Relaxed structures: Rb2PdAgF6

In Rb2PdAgF6, every Ag atom was replaced by Cu or Au. Each began in the structure of Rb2PdAgF6, and the atoms and the lattice relaxed within its symmetry.

Rb2PdAgF6 (Fm-3m), relaxed in r2SCAN:
{"group": "Fm-3m", "cell": {"a": 8.671}, "sites": [["Ag", "4a", 0, 0, 0], ["F", "24e", 0, 0, 0.2625], ["Pd", "4b", 0, 0, 0.5], ["Rb", "8c", 0.25, 0.25, 0.25]]}

Rb2PdAgF6 (Fm-3m), relaxed in r2SCAN+rVV10:
{"group": "Fm-3m", "cell": {"a": 8.618}, "sites": [["Ag", "4a", 0, 0, 0], ["F", "24e", 0, 0, 0.2617], ["Pd", "4b", 0, 0, 0.5], ["Rb", "8c", 0.25, 0.25, 0.25]]}

Rb2PdAgF6 (Fm-3m), relaxed in HSE06:
{"group": "Fm-3m", "cell": {"a": 8.784}, "sites": [["Ag", "4a", 0, 0, 0], ["F", "24e", 0, 0, 0.2692], ["Pd", "4b", 0, 0, 0.5], ["Rb", "8c", 0.25, 0.25, 0.25]]}

Rb2PdCuF6 (Fm-3m), spin-polarized, relaxed in r2SCAN:
{"group": "Fm-3m", "cell": {"a": 8.36}, "sites": [["Cu", "4a", 0, 0, 0], ["F", "24e", 0, 0, 0.2425], ["Pd", "4b", 0, 0, 0.5], ["Rb", "8c", 0.25, 0.25, 0.25]]}

Rb2PdCuF6 (Fm-3m), spin-polarized, relaxed in PBEsol:
{"group": "Fm-3m", "cell": {"a": 8.311}, "sites": [["Cu", "4a", 0, 0, 0], ["F", "24e", 0, 0, 0.2438], ["Pd", "4b", 0, 0, 0.5], ["Rb", "8c", 0.25, 0.25, 0.25]]}

Rb2PdCuF6 (Fm-3m), spin-polarized, relaxed in r2SCAN+rVV10:
{"group": "Fm-3m", "cell": {"a": 8.315}, "sites": [["Cu", "4a", 0, 0, 0], ["F", "24e", 0, 0, 0.2423], ["Pd", "4b", 0, 0, 0.5], ["Rb", "8c", 0.25, 0.25, 0.25]]}

Rb2PdAuF6 (Fm-3m), unstable to distortion according to a learned potential, relaxed in r2SCAN (doubtful):
{"group": "Fm-3m", "cell": {"a": 8.729}, "sites": [["Au", "4a", 0, 0, 0], ["F", "24e", 0, 0, 0.2623], ["Pd", "4b", 0, 0, 0.5], ["Rb", "8c", 0.25, 0.25, 0.25]]}

Rb2PdAuF6 (Fm-3m), unstable to distortion according to a learned potential, relaxed in PBEsol:
{"group": "Fm-3m", "cell": {"a": 8.697}, "sites": [["Au", "4a", 0, 0, 0], ["F", "24e", 0, 0, 0.2617], ["Pd", "4b", 0, 0, 0.5], ["Rb", "8c", 0.25, 0.25, 0.25]]}

Rb2PdAuF6 (Fm-3m), unstable to distortion according to a learned potential, relaxed in r2SCAN+rVV10:
{"group": "Fm-3m", "cell": {"a": 8.678}, "sites": [["Au", "4a", 0, 0, 0], ["F", "24e", 0, 0, 0.2616], ["Pd", "4b", 0, 0, 0.5], ["Rb", "8c", 0.25, 0.25, 0.25]]}

Rb2PdAuF6 (Fm-3m), unstable to distortion according to a learned potential, relaxed in HSE06:
{"group": "Fm-3m", "cell": {"a": 8.834}, "sites": [["Au", "4a", 0, 0, 0], ["F", "24e", 0, 0, 0.2703], ["Pd", "4b", 0, 0, 0.5], ["Rb", "8c", 0.25, 0.25, 0.25]]}

Rb2PdCuF6 (Fm-3m), held on the lattice of Rb2PdAgF6, spin-polarized, relaxed in r2SCAN:
{"group": "Fm-3m", "cell": {"a": 8.672}, "sites": [["Cu", "4a", 0, 0, 0], ["F", "24e", 0, 0, 0.2432], ["Pd", "4b", 0, 0, 0.5], ["Rb", "8c", 0.25, 0.25, 0.25]]}

Rb2PdCuF6 (Fm-3m), held on the lattice of Rb2PdAgF6, spin-polarized, relaxed in PBEsol:
{"group": "Fm-3m", "cell": {"a": 8.64}, "sites": [["Cu", "4a", 0, 0, 0], ["F", "24e", 0, 0, 0.2461], ["Pd", "4b", 0, 0, 0.5], ["Rb", "8c", 0.25, 0.25, 0.25]]}

Rb2PdCuF6 (Fm-3m), held on the lattice of Rb2PdAgF6, spin-polarized, relaxed in r2SCAN+rVV10:
{"group": "Fm-3m", "cell": {"a": 8.618}, "sites": [["Cu", "4a", 0, 0, 0], ["F", "24e", 0, 0, 0.243], ["Pd", "4b", 0, 0, 0.5], ["Rb", "8c", 0.25, 0.25, 0.25]]}
